Crystal record: BeHgZn2S4 (I-42m)

BeHgZn2S4 was modelled from MgHgZn2S4 (I-42m) by replacing Mg by Be.

We optimised the atoms and lattice with plane-wave r2SCAN in our DFT code, keeping the symmetry. We then ran the hybrid HSE06 (our DFT code) on the result. For comparison we relaxed it with PBEsol (our DFT code) and the machine-learned potential PET-OMat-S.

Computing times, on virtual CPUs of a shared AMD EPYC server
Method | k-points | One run
r2SCAN (our DFT code) | 6×6×6 | 51 s on 1 CPU
PBEsol (our DFT code) | 6×6×6 | 35 s on 1 CPU
r2SCAN+D3(BJ) (our DFT code) | 6×6×6 | 24 s on 1 CPU
HSE06 (our DFT code) | 4×4×4 | 87 s on 1 CPU
DD-r2SCANH (VASP) | 4×4×4 | not given
PET-OMat-S | n/a | under 1 s on 1 CPU
One run is the wall time to compute the 8-atom cell from scratch, at fixed geometry with those k-points, plus any analysis of its bands, orbitals and charges, which differs between methods. One run of DD-r2SCANH (VASP) leaves out the run for its permittivity.

Spin-orbit coupling is left out of the properties listed below, though the crystal holds Hg. The formation energy's elemental references include the S8 molecule.

The crystal is tetragonal (I-42m). Its primitive cell in POSCAR format:
BeHgZn2S4
1.0
-2.7192 2.7192 5.2462
2.7192 -2.7192 5.2462
2.7192 2.7192 -5.2462
Be S Zn Hg
1 4 2 1
Direct
0 0 0
0.9087 0.3414 0
0.6586 0.6586 0.5673
0.3414 0.9087 0
0.0913 0.0913 0.4327
0.25 0.75 0.5
0.75 0.25 0.5
0.5 0.5 0

Be has 4 S at 2.12 Å; Zn has 4 S at 2.34 Å; Hg has 4 S at 2.55 Å.

At 0 K, r2SCAN finds no imaginary vibration at the zone centre.

Property | r2SCAN | HSE06 | PBEsol | PET-OMat-S
Band gap (eV) | 2.15 | 2.81 | 1.72 | n/a
Formation energy (eV/atom) | −0.851 | n/a | −0.730 | −0.691
Volume per atom (Å³) | 19.40 | n/a | 18.99 | 19.91
Mean static permittivity | 10.6 | n/a | 10.9 | n/a
Bulk modulus (GPa) | n/a | n/a | 78 | 69
Harmonic-mean electron mass (m_e) | 0.231 | n/a | 0.196 | n/a
Harmonic-mean hole mass (m_e) | 0.54 | n/a | 0.47 | n/a

In r2SCAN the gap is direct; the valence edge is mainly S p; the conduction edge is mainly Hg s and S s.